Crystal record: Ni2CuAl6 (Immm)

This crystal was derived from Ag2CuAl6 (Immm) by replacing Ag by Ni.

Method
r2SCAN: meta-GGA DFT (our DFT code), gave the structure
PBEsol: plane-wave DFT (our DFT code), relaxed for itself
MACE-MPA-0: machine-learned potential, relaxed for itself

Computing times, on virtual CPUs of a shared AMD EPYC server
Method | k-points | One run
r2SCAN (our DFT code) | 7×7×7 | 68 s on 1 CPU
r2SCAN (VASP) | 7×7×7 | not given
PBEsol (our DFT code) | 7×7×7 | 41 s on 1 CPU
r2SCAN+rVV10 (our DFT code) | 7×7×7 | 39 s on 1 CPU
MS0 (VASP) | 7×7×7 | not given
HSE06 (our DFT code) | 7×7×7 | 1.9 min on 6 CPUs
MACE-MPA-0 | n/a | under 1 s on 1 CPU
One run is the wall time to compute the 9-atom cell from scratch, at fixed geometry with those k-points, plus any analysis of its bands, orbitals and charges, which differs between methods.

The properties listed below are for a state with no moment on Ni. The density of states is a broadened average over interpolated bands, and can be 20% or more from the value at the Fermi level itself.

Structure
The crystal is orthorhombic (Immm). Its primitive cell in POSCAR format:
Ni2CuAl6
1.0
-4.0032 0 0
0 5.6797 0
2.0016 -2.8399 -6.0202
Al Cu Ni
6 1 2
Direct
0.5 0.7412 0
0.5 0.2588 0
0.83 0.0842 0.6601
0.17 0.9158 0.3399
0.83 0.5758 0.6601
0.17 0.4242 0.3399
0 0 0
0.6668 0.6668 0.3335
0.3332 0.3332 0.6665

Properties
Property | r2SCAN | PBEsol | MACE-MPA-0
Formation energy (eV/atom) | −0.383 | −0.366 | −0.375
Volume per atom (Å³) | 15.21 | 15.14 | 15.48
Bulk modulus (GPa) | n/a | 115 | 104
Density of states at E_F (states/eV per atom) | 0.37 | 0.38 | n/a
Highest phonon at Γ (cm⁻¹) | n/a | 335 | 300

It has no band gap in r2SCAN, and the states at the Fermi level are mainly Al p and Ni d. It has none in HSE06 either. The force field EAM has no result, as its cell changes shape by over a third as it relaxes.

Stability
At 0 K, PBEsol finds no imaginary vibration at the zone centre.